Relaxed structures: AlMo3C2N2

The amount of O in AlMo3C2N2 was varied, by putting it in place of one N atom in cells of 32 and 16 atoms. In each cell the atoms and the lattice relaxed.

AlMo3C2N2 (P-3m1), relaxed in r2SCAN (VASP):
{"group": "P-3m1", "cell": {"a": 2.89, "c": 10.882}, "sites": [["Al", "1b", 0, 0, 0.5], ["C", "2d", "1/3", "2/3", 0.8643], ["Mo", "1a", 0, 0, 0], ["Mo", "2c", 0, 0, 0.2592], ["N", "2d", "1/3", "2/3", 0.6068]]}

AlMo3C2N2 (P-3m1), relaxed in PBEsol (VASP):
{"group": "P-3m1", "cell": {"a": 2.874, "c": 10.835}, "sites": [["Al", "1b", 0, 0, 0.5], ["C", "2d", "1/3", "2/3", 0.8651], ["Mo", "1a", 0, 0, 0], ["Mo", "2c", 0, 0, 0.2591], ["N", "2d", "1/3", "2/3", 0.6084]]}

O substituting for N in AlMo3C2N2 (P-3m1), 12.5% O, relaxed in r2SCAN (VASP):
{"group": "P3m1", "cell": {"a": 5.779, "c": 10.93}, "sites": [["Al", "1c", "2/3", "1/3", 0.4993], ["Al", "3d", 0.1692, 0.3384, 0.5015], ["C", "1a", 0, 0, 0.1353], ["C", "1b", "1/3", "2/3", 0.8639], ["C", "3d", 0.0021, 0.5011, 0.1334], ["C", "3d", 0.3336, 0.1668, 0.8641], ["Mo", "1c", "2/3", "1/3", 0.2579], ["Mo", "1c", "2/3", "1/3", 0.7404], ["Mo", "1c", "2/3", "1/3", 0.9985], ["Mo", "3d", 0.1663, 0.3325, 0.741], ["Mo", "3d", 0.1667, 0.3333, 0.9987], ["Mo", "3d", 0.1678, 0.3356, 0.2542], ["N", "1b", "1/3", "2/3", 0.6071], ["N", "3d", 0.0003, 0.5002, 0.3938], ["N", "3d", 0.3346, 0.1673, 0.6078], ["O", "1a", 0, 0, 0.4141]]}

O substituting for N in AlMo3C2N2 (P-3m1), 12.5% O, relaxed in PBEsol (VASP):
{"group": "P3m1", "cell": {"a": 5.749, "c": 10.887}, "sites": [["Al", "1c", "2/3", "1/3", 0.4993], ["Al", "3d", 0.1693, 0.3387, 0.5013], ["C", "1a", 0, 0, 0.1342], ["C", "1b", "1/3", "2/3", 0.8645], ["C", "3d", 0.0022, 0.5011, 0.1327], ["C", "3d", 0.3335, 0.1667, 0.8648], ["Mo", "1c", "2/3", "1/3", 0.2577], ["Mo", "1c", "2/3", "1/3", 0.7406], ["Mo", "1c", "2/3", "1/3", 0.9985], ["Mo", "3d", 0.1663, 0.3325, 0.741], ["Mo", "3d", 0.1667, 0.3333, 0.9985], ["Mo", "3d", 0.1675, 0.335, 0.254], ["N", "1b", "1/3", "2/3", 0.6088], ["N", "3d", 0.0003, 0.5001, 0.392], ["N", "3d", 0.3349, 0.1675, 0.6096], ["O", "1a", 0, 0, 0.4142]]}

O substituting for N in AlMo3C2N2 (P-3m1), 25% O, relaxed in r2SCAN (VASP):
16
Lattice="1.4416 -2.4987 -0.093 1.4431 2.4995 0 -0.7241 0.4181 22.3313" pbc="T T T"
C 1.967 -1.139 1.216
Mo 0.568 -0.331 2.602
O 0.641 -0.373 4.864
Al 2.11 0.445 5.669
N 0.709 1.254 7.003
Mo 2.196 0.395 8.331
C 0.798 1.202 9.754
Mo 2.287 0.343 11.152
C 0.892 -0.518 12.669
Mo 2.378 0.29 13.978
N 0.983 -0.571 15.472
Al -0.422 0.241 16.688
N 1.058 1.052 17.827
Mo -0.338 0.192 19.306
C 1.148 1 20.62
Mo -0.247 0.139 22.132

O substituting for N in AlMo3C2N2 (P-3m1), 25% O, relaxed in PBEsol (VASP):
16
Lattice="1.4344 -2.4862 -0.0925 1.4359 2.4871 0 -0.7202 0.4158 22.2192" pbc="T T T"
C 1.957 -1.133 1.212
Mo 0.565 -0.329 2.593
O 0.637 -0.371 4.818
Al 2.1 0.443 5.637
N 0.706 1.247 6.974
Mo 2.185 0.393 8.287
C 0.794 1.196 9.708
Mo 2.276 0.341 11.095
C 0.888 -0.516 12.595
Mo 2.366 0.289 13.906
N 0.977 -0.568 15.378
Al -0.42 0.239 16.605
N 1.054 1.046 17.757
Mo -0.336 0.191 19.213
C 1.143 0.995 20.53
Mo -0.245 0.138 22.024
